Crystal record: Li2TaNbO6 (P4/m)

The starting structure is that of LiTaO3 (P4/mbm), with 1/2 of the Ta replaced by Nb in one ordered arrangement.

We optimised the atoms and lattice with plane-wave PBEsol in VASP, keeping the symmetry. We then ran G0W0@PBE (VASP) and mBJ (VASP) on the result. For comparison we relaxed it with the machine-learned potential MACE-MPA-0.

Computing times, on virtual CPUs of a shared server
Method | k-points | One run
PBEsol (VASP) | 5×5×7 | not given
mBJ (VASP) | 5×5×7 | not given
HSE06@PBE (GPAW) | 3×3×4 | 3.1 min on 2 CPUs
G0W0@PBE (VASP) | 2×2×3 | not given
MACE-MPA-0 | n/a | under 1 s on 1 CPU
One run is the wall time to compute the 10-atom cell from scratch, at fixed geometry with those k-points, plus any analysis of its bands, orbitals and charges, which differs between methods.

A machine-learned potential finds that this structure, once disturbed, distorts and gains at least 75 meV per atom. The G0W0@PBE k-mesh misses a band edge, which was reached by a step of 0.22 eV along the PBEsol bands.

Tetragonal, P4/m (No. 83), with a = 5.365 Å, c = 3.914 Å
Li 2f (0, 1/2, 1/2)
O 1b (0, 0, 1/2), 4j (0.176, 0.323, 0), 1d (1/2, 1/2, 1/2)
Nb 1a (0, 0, 0)
Ta 1c (1/2, 1/2, 0)

Li has 8 O at 2.37 to 2.68 Å; Ta has 6 O at 1.96 to 1.98 Å; Nb has 6 O at 1.96 to 1.98 Å.

At 0 K, MACE-MPA-0 finds it unstable, with imaginary vibration at the zone centre (down to 229i cm⁻¹).

Band gap (eV): PBEsol gives 2.01, G0W0@PBE gives 3.16, mBJ gives 3.11
Formation energy (eV/atom): PBEsol gives −2.639, MACE-MPA-0 gives −2.660
Volume per atom (Å³): PBEsol gives 11.27, MACE-MPA-0 gives 11.72
Bulk modulus (GPa): MACE-MPA-0 gives 140
Harmonic-mean electron mass (m_e): PBEsol gives 0.441, mBJ gives 0.602
Harmonic-mean hole mass (m_e): PBEsol gives 1.77

In PBEsol the gap is indirect; the valence edge is mainly O p; the conduction edge is mainly Nb d and Ta d.

A sample of this composition has been made, with a cell that fits R3c (Buryy et al., 2021).